Co3Rh (Pm-3m)

Co3Rh was derived from Rh (Fm-3m) by replacing 75% of the Rh by Co in an ordered pattern.

How was it computed?
The geometry is from PBEsol (VASP, 450 eV cutoff) under symmetry constraints. Values from the machine-learned potential SevenNet-0 and r2SCAN (VASP) follow a separate relaxation.

Computing times, on virtual CPUs of a shared server
Method | k-points | One run
PBEsol (VASP) | 9×9×9 | 32 s on 1 CPU
r2SCAN (VASP) | 9×9×9 | 2.8 min on 1 CPU
SevenNet-0 | n/a | under 1 s on 1 CPU
One run is the wall time to compute the 4-atom cell from scratch, at fixed geometry with those k-points, plus any analysis of its bands, orbitals and charges, which differs between methods.

The plasma energy is the unscreened one, from the bands' slopes on the Fermi surface, which was sampled on a fine grid of its own, and not on the k-mesh. It is not the plasmon's energy, which is shifted by transitions between bands. Among metals that have been measured, Drude fits to optical data mostly come within 10% of such values for simple and noble metals. They are up to about 40% lower for transition metals and their compounds, and lower still for strongly correlated ones. Bulk Co3Rh was computed with parallel spins. At its relaxed geometry under PBEsol, the lower of two antiparallel starts ends about 45 meV per magnetic atom higher, and no other order was tried.

What does the calculation predict?
Method | Formation energy (eV/atom) | Spin moment per atom (μB) | Volume per atom (Å³) | Drude plasma energy (mean over directions), in eV
PBEsol | 0.069 | 1.40 | 11.33 | 6.71
SevenNet-0 | 0.027 | n/a | 11.60 | n/a
r2SCAN | −0.021 | 1.71 | 11.90 | n/a

It has no band gap in PBEsol, and the states at the Fermi level are mainly Co d.

What is known of its stability?
At 0 K, PBEsol finds no imaginary vibration at the zone centre. In PBEsol it is unstable against its elements.

Where are the atoms?
data_Co3Rh
_symmetry_space_group_name_H-M 'Pm-3m'
_symmetry_Int_Tables_number 221
_cell_length_a 3.566
_cell_length_b 3.566
_cell_length_c 3.566
_cell_angle_alpha 90
_cell_angle_beta 90
_cell_angle_gamma 90
loop_
_atom_site_label
_atom_site_fract_x
_atom_site_fract_y
_atom_site_fract_z
Co1 0 0 0.5
Rh1 0.5 0.5 0.5